Relaxed structures: MgZnF4

In MgZnF4, one Zn atom in 4 was replaced by Li, Al or Sb. All runs used one cell of 24 atoms, in which the atoms and the lattice relaxed.

Li substituting for Zn in MgZnF4 (P-421m), 1 in 4, spin-polarized, relaxed in PBE (VASP):
24
Lattice="4.7355 -4.7355 0 4.692 4.692 0 -4.7138 0.0218 6.2277" pbc="T T T"
Zn 4.725 -2.379 0.8
F 3.287 -0.941 0.796
F 1.427 0.919 0.796
F 6.161 0.877 0.782
Li 4.703 2.335 0.822
F 3.245 3.793 0.782
Mg 2.357 -0.011 2.35
Mg 7.071 -0.033 2.311
F 3.806 -3.298 2.386
F 5.644 -1.46 2.386
F 0.962 -1.406 2.37
F 3.752 1.384 2.37
F 1.441 -3.787 3.839
Mg 0.011 -2.357 3.799
F -1.42 -0.926 3.839
F 3.289 -0.943 3.906
F 1.425 0.921 3.906
Mg -0.011 2.357 3.95
F 0.911 -1.457 5.411
Zn -2.357 0.011 5.422
F -0.958 1.41 5.413
F 3.803 1.435 5.411
F 0.936 3.304 5.413
Zn 2.357 -0.011 5.474

Al substituting for Zn in MgZnF4 (P-421m), 1 in 4, relaxed in PBE (VASP):
24
Lattice="4.7327 -4.7327 0 4.7997 4.7997 0 -4.7662 -0.0335 6.2731" pbc="T T T"
Zn 4.749 -2.35 0.791
F 3.303 -0.903 0.831
F 1.463 0.937 0.831
Al 4.783 2.417 0.823
F 6.093 1.106 0.911
F 3.472 3.727 0.911
F 0.87 -1.496 2.214
F 3.896 1.529 2.214
Mg 2.383 0.017 2.324
F 3.768 -3.331 2.433
F 5.731 -1.368 2.433
Mg 7.149 0.05 2.366
F 3.341 -0.941 3.779
F 1.425 0.975 3.779
F 1.402 -3.801 3.876
Mg -0.017 -2.383 3.924
F -1.435 -0.965 3.876
Mg 0.017 2.383 3.894
F 0.931 -1.435 5.405
Zn 2.383 0.017 5.43
F 3.835 1.469 5.405
Zn -2.383 -0.017 5.486
F -0.831 1.535 5.672
F 0.865 3.231 5.672

Sb substituting for Zn in MgZnF4 (P-421m), 1 in 4, spin-polarized, relaxed in PBE (VASP):
24
Lattice="4.831 -4.831 0 4.7429 4.7429 0 -4.787 0.0441 6.5495" pbc="T T T"
Zn 4.809 -2.438 0.835
Sb 4.765 2.349 0.814
F 3.321 -0.949 0.878
F 8.038 -0.923 0.871
F 6.323 0.791 0.871
F 1.466 0.905 0.878
F 3.865 -3.381 2.432
F 5.753 -1.494 2.432
Mg 2.393 -0.022 2.497
Mg 7.18 -0.066 2.555
F 0.985 -1.431 2.794
F 3.802 1.387 2.794
Mg -0.022 2.393 3.922
F 3.35 -0.979 4.05
F 1.437 0.935 4.05
F 1.474 -3.846 4.056
F -1.43 -0.941 4.056
Mg 0.022 -2.393 4.222
F -0.974 1.441 5.357
F 0.93 3.345 5.357
Zn 2.393 -0.022 5.636
Zn -2.393 0.022 5.719
F 0.947 -1.468 5.76
F 3.84 1.424 5.76
